AgBi2O3F (P21/m)

The starting structure is a calculated one from the Open Quantum Materials Database.

Our DFT code relaxed the cell in HSE06, with our DFT code's soft PAW datasets, plane waves to 420 eV, Gaussian smearing of 0.02 eV. That geometry also served for the hybrid HSEsol+SOC (our DFT code). A copy was also relaxed with r2SCAN (our DFT code) and the machine-learned potential SevenNet-l3i5+D3(BJ).

Computing times, on virtual CPUs of a shared AMD EPYC server
Method | k-points | One run
HSE06 (our DFT code) | 3×7×3 | 84 s on 2 CPUs
HSE06 (VASP) | 2×4×2 | not given
r2SCAN (our DFT code) | 3×7×3 | 63 s on 1 CPU
r2SCAN+D4 (our DFT code) | 3×7×3 | 37 s on 1 CPU
HSEsol+SOC (our DFT code) | 2×4×2 | 5.8 min on 4 CPUs
SevenNet-l3i5+D3(BJ) | n/a | under 1 s on 1 CPU
One run is the wall time to compute the 14-atom cell from scratch, at fixed geometry with those k-points, plus any analysis of its bands, orbitals and charges, which differs between methods. Semilocal runs correct the energies, forces and stresses of HSE06 (VASP) and HSEsol+SOC (our DFT code) for a coarse k-mesh, and a single run's time leaves them out.

HSEsol is HSE06's screened hybrid on PBEsol in place of PBE.

Property | Method and value
Band gap (eV) | HSE06 gives 2.86, r2SCAN gives 1.83, HSEsol+SOC gives 2.59
Formation energy (eV/atom) | HSE06 gives −1.136, r2SCAN gives −1.287, SevenNet-l3i5+D3(BJ) gives −1.268
Volume per atom (Å³) | HSE06 gives 16.96, r2SCAN gives 16.48, SevenNet-l3i5+D3(BJ) gives 16.36
Bulk modulus (GPa) | SevenNet-l3i5+D3(BJ) gives 56
Harmonic-mean electron mass (m_e) | r2SCAN gives 0.810, HSEsol+SOC gives 0.923
Harmonic-mean hole mass (m_e) | r2SCAN gives 1.10, HSEsol+SOC gives 1.14
Shear modulus (GPa) | SevenNet-l3i5+D3(BJ) gives 22

In HSE06 the gap is indirect; the valence edge is mainly O p and Ag d.

At 0 K, PBEsol in our DFT code finds no imaginary vibration at the zone centre.

The crystal is monoclinic, P21/m (No. 11), with a = 7.749 Å, b = 3.549 Å, c = 8.784 Å, β = 100.6°. Its sites are O 2e (0.706, 1/4, 0.464), 2e (0.190, 1/4, 0.792), 2e (0.083, 1/4, 0.108); F 2e (0.489, 1/4, 0.143); Ag 2e (0.057, 3/4, 0.372); Bi 2e (0.810, 1/4, 0.017), 2e (0.401, 1/4, 0.671).